Relaxed structures: SrCuO2

In SrCuO2, one Sr atom in 8 was replaced by V, Cd or Er. All runs used one cell of 32 atoms, in which the atoms and the lattice relaxed.

V substituting for Sr in SrCuO2 (P4/mmm), 1 in 8, spin-polarized, relaxed in PBEsol:
{"group": "I4/mmm", "cell": {"a": 7.76, "c": 13.236}, "sites": [["Cu", "16m", 0.2478, 0.2478, 0.1163], ["O", "16n", 0, 0.2235, 0.103], ["O", "16n", 0, 0.256, 0.371], ["Sr", "2b", 0, 0, 0.5], ["Sr", "4c", 0, 0.5, 0], ["Sr", "4d", 0, 0.5, 0.25], ["Sr", "4e", 0, 0, 0.2466], ["V", "2a", 0, 0, 0]]}

V substituting for Sr in SrCuO2 (P4/mmm), 1 in 8, spin-polarized, relaxed in HSE06 (doubtful):
{"group": "I4/mmm", "cell": {"a": 7.838, "c": 13.322}, "sites": [["Cu", "16m", 0.2479, 0.2479, 0.1182], ["O", "16n", 0, 0.2298, 0.1056], ["O", "16n", 0, 0.2552, 0.3705], ["Sr", "2b", 0, 0, 0.5], ["Sr", "4c", 0, 0.5, 0], ["Sr", "4d", 0, 0.5, 0.25], ["Sr", "4e", 0, 0, 0.2444], ["V", "2a", 0, 0, 0]]}

Cd substituting for Sr in SrCuO2 (P4/mmm), 1 in 8, relaxed in PBEsol:
{"group": "I4/mmm", "cell": {"a": 7.754, "c": 13.537}, "sites": [["Cd", "2a", 0, 0, 0], ["Cu", "16m", 0.2494, 0.2494, 0.1226], ["O", "16n", 0, 0.2464, 0.1209], ["O", "16n", 0, 0.2509, 0.3741], ["Sr", "2b", 0, 0, 0.5], ["Sr", "4c", 0, 0.5, 0], ["Sr", "4d", 0, 0.5, 0.25], ["Sr", "4e", 0, 0, 0.2466]]}

Cd substituting for Sr in SrCuO2 (P4/mmm), 1 in 8, relaxed in HSE06:
{"group": "I4/mmm", "cell": {"a": 7.812, "c": 13.602}, "sites": [["Cd", "2a", 0, 0, 0], ["Cu", "16m", 0.2492, 0.2492, 0.1226], ["O", "16n", 0, 0.2462, 0.1208], ["O", "16n", 0, 0.251, 0.3741], ["Sr", "2b", 0, 0, 0.5], ["Sr", "4c", 0, 0.5, 0], ["Sr", "4d", 0, 0.5, 0.25], ["Sr", "4e", 0, 0, 0.2468]]}

Er substituting for Sr in SrCuO2 (P4/mmm), 1 in 8, spin-polarized, relaxed in PBEsol:
{"group": "I4/mmm", "cell": {"a": 7.786, "c": 13.434}, "sites": [["Cu", "16m", 0.2496, 0.2496, 0.1208], ["Er", "2a", 0, 0, 0], ["O", "16n", 0, 0.2385, 0.1148], ["O", "16n", 0, 0.2528, 0.3729], ["Sr", "2b", 0, 0, 0.5], ["Sr", "4c", 0, 0.5, 0], ["Sr", "4d", 0, 0.5, 0.25], ["Sr", "4e", 0, 0, 0.25]]}

Er substituting for Sr in SrCuO2 (P4/mmm), 1 in 8, spin-polarized, relaxed in HSE06 (doubtful):
{"group": "I4/mmm", "cell": {"a": 7.853, "c": 13.503}, "sites": [["Cu", "16m", 0.2494, 0.2494, 0.1211], ["Er", "2a", 0, 0, 0], ["O", "16n", 0, 0.2386, 0.1141], ["O", "16n", 0, 0.2525, 0.3724], ["Sr", "2b", 0, 0, 0.5], ["Sr", "4c", 0, 0.5, 0], ["Sr", "4d", 0, 0.5, 0.25], ["Sr", "4e", 0, 0, 0.2503]]}
